Trigonal CoCu4 from first principles

CoCu4 was derived from NiCu4 (R-3m; itself made from Cu by substitution) by replacing Ni by Co.

The geometry is from r2SCAN (VASP, 500 eV cutoff) under symmetry constraints. Single-point runs followed with AM05 (VASP). Values from PBEsol (Quantum ESPRESSO) and the machine-learned potential PET-OMat-S follow a separate relaxation.

Computing times, on virtual CPUs of a shared Intel Xeon server
Method | k-points | One run
r2SCAN (VASP) | 18×18×18 | not given
PBEsol (Quantum ESPRESSO) | 18×18×18 | 6.3 min on 16 CPUs
AM05 (VASP) | 18×18×18 | not given
MS2 (VASP) | 18×18×18 | not given
PET-OMat-S | n/a | under 1 s on 1 CPU
One run is the wall time to compute the 5-atom cell from scratch, at fixed geometry with those k-points, plus any analysis of its bands, orbitals and charges, which differs between methods.

r2SCAN tends to overstate a metal's moments. The density of states is a broadened average over interpolated bands, and can be 20% or more from the value at the Fermi level itself. The spins were started parallel, and another order may lie lower.

Property | r2SCAN | PBEsol | PET-OMat-S | AM05
Formation energy (eV/atom) | 0.049 | 0.064 | 0.060 | n/a
Spin moment per atom (μB) | 0.36 | 0.32 | n/a | 0.31
Volume per atom (Å³) | 11.37 | 11.09 | 11.59 | n/a
Bulk modulus (GPa) | n/a | n/a | 151 | n/a
Density of states at E_F (states/eV per atom) | 0.42 | 0.57 | n/a | 0.60

It has no band gap in r2SCAN, and the states at the Fermi level are mainly Co d and Cu d.

At 0 K, PET-OMat-S finds no imaginary vibration in a supercell of 80 atoms. In r2SCAN it is unstable against its elements.

data_CoCu4
_symmetry_space_group_name_H-M 'R-3m'
_symmetry_Int_Tables_number 166
_cell_length_a 2.508
_cell_length_b 2.508
_cell_length_c 31.319
_cell_angle_alpha 90
_cell_angle_beta 90
_cell_angle_gamma 120
loop_
_atom_site_label
_atom_site_fract_x
_atom_site_fract_y
_atom_site_fract_z
Co1 0 0 0
Cu1 0 0 0.1999
Cu2 0 0 0.4002